Computed properties of TaVMo2O11 (R3m)

TaVMo2O11 was modelled from TaNbMo2O11 (R3m; itself made from Ta2Mo2O11 by substitution) by replacing Nb by V.

How was it computed?
PBE+D3(BJ): plane-wave DFT (GPAW), gave the structure
HSE06: hybrid DFT (VASP), at the PBE+D3(BJ) geometry
PET-OMat-S+D3(BJ): machine-learned potential, relaxed for itself

Computing times, on virtual CPUs of a shared server
Method | k-points | One run
PBE+D3(BJ) (GPAW) | 5×5×5 | 9.1 min on 8 CPUs
r2SCAN+rVV10 (VASP) | 5×5×5 | not given
HSE06 (VASP) | 3×3×3 | not given
PET-OMat-S+D3(BJ) | n/a | under 1 s on 1 CPU
One run is the wall time to compute the 15-atom cell from scratch, at fixed geometry with those k-points, plus any analysis of its bands, orbitals and charges, which differs between methods.

Where are the atoms?
data_TaVMo2O11
_symmetry_space_group_name_H-M 'R3m'
_symmetry_Int_Tables_number 160
_cell_length_a 5.553
_cell_length_b 5.553
_cell_length_c 25.025
_cell_angle_alpha 90
_cell_angle_beta 90
_cell_angle_gamma 120
loop_
_atom_site_label
_atom_site_fract_x
_atom_site_fract_y
_atom_site_fract_z
O1 0.0124 0.5062 0.2438
O2 0.1749 0.3497 0.0884
O3 0 0 0.1805
O4 0 0 0.8171
O5 0.0123 0.5062 0.0023
V1 0 0 0.3724
Mo1 0 0 0.1121
Mo2 0 0 0.8849
Ta1 0 0 0.6296

What is known of its stability?
At 0 K, PET-OMat-S+D3(BJ) finds no imaginary vibration in a supercell of 60 atoms.

What does the calculation predict?
Property | Method and value
Band gap (eV) | PBE+D3(BJ) gives 1.30, HSE06 gives 2.48
Formation energy (eV/atom) | PBE+D3(BJ) gives −2.162
Volume per atom (Å³) | PBE+D3(BJ) gives 14.85, PET-OMat-S+D3(BJ) gives 15.07
Bulk modulus (GPa) | PET-OMat-S+D3(BJ) gives 67
Harmonic-mean electron mass (m_e) | PBE+D3(BJ) gives 0.822

In PBE+D3(BJ) the gap is direct; the valence edge is mainly O p; the conduction edge is mainly V d.